Monoclinic CuNiTi2F11 from first principles

The starting structure is that of AgPdZr2F11 (C2/m), with Pd replaced by Ni, Ag replaced by Cu, and Zr replaced by Ti.

VASP relaxed the atoms and the lattice in PBE+U, with PBE PAW potentials (F, Ti_pv, Ni_pv, Cu), a 520 eV cutoff, Gaussian smearing of 0.05 eV, U = 6.2 eV on Ni d and 5×5×4 k-points along the computed cell's own vectors. r2SCAN was run once at that geometry, with no U, from the same starting spins. The spins are collinear and spin–orbit coupling is left out, so no moment has an orbital part. An atom's moment is the part within a sphere round it, so the atoms' moments needn't add up to the cell's. In a test, such moments on V to Ni lay typically 0.2 to 0.4 μB from measured ordered moments.

Computing times, on virtual CPUs of a shared Intel Xeon server
Method | k-points | Work | Runs | Total CPU time
PBE+U (VASP) | 5×5×4 | 1 cell of 15 atoms, relaxed | 2 | 1.9 h
r2SCAN (VASP) | 5×5×4 | 1 cell of 15 atoms, fixed geometry | 1 | 1.8 h
A total includes any relaxation, mostly from another method's geometry, and further runs for band edges, spin states, other properties or references, whose cells and meshes can differ.

The PBE+U formation energy is against the pure elements, each relaxed by the same method but with no U on Ni. It includes the fitted corrections of Wang et al. (2021) that the Materials Project uses: −0.462 eV for each F and −2.541 eV for each Ni. In a test on known compounds, such values lay typically 0.05 eV per atom from measured enthalpies, and over 0.18 in one case of ten. It doesn't show whether the crystal is stable against other compounds.

Property | Method and value
Net spin moment of the 15-atom cell | PBE+U gives 2.00 μB, r2SCAN gives 1.99 μB
Formation energy | PBE+U gives −3.090 eV/atom
Volume | PBE+U gives 12.68 Å³ per atom

In PBE+U the state given has parallel spins, and a gap at the computed k-points. Its spins started with sizes of 0.6 μB on Ti, 3 μB on Ni and 1 μB on Cu. The crystal was relaxed from a start with parallel spins. No other order was tried, so the true one is left open. The relaxation kept the symmetry of the atoms and their starting spins. Any distortions of under 0.02 Å were then averaged out.

The crystal is monoclinic, C2/m (No. 12), with a = 8.797 Å, b = 6.464 Å, c = 7.534 Å, β = 117.4°. These and the sites are of the conventional cell, and the computed one has 15 atoms.

Element | Site | Position | Spin moment in PBE+U (μB) | Spin moment in r2SCAN (μB)
F | 8j | 0.0073, 0.2083, 0.3032 | 0.02 | 0.03
F | 2d | 0, 1/2, 1/2 | 0.00 | 0.00
F | 4g | 0, 0.3253, 0 | 0.00 | 0.00
F | 4i | 0.2582, 0, 0.6498 | 0.02 | 0.02
F | 4i | 0.2647, 0, 0.0959 | 0.00 | 0.00
Ti | 4i | 0.5004, 0, 0.2353 | 0.02 | 0.02
Ni | 2c | 0, 0, 1/2 | 1.85 | 1.78
Cu | 2a | 0, 0, 0 | 0.00 | 0.01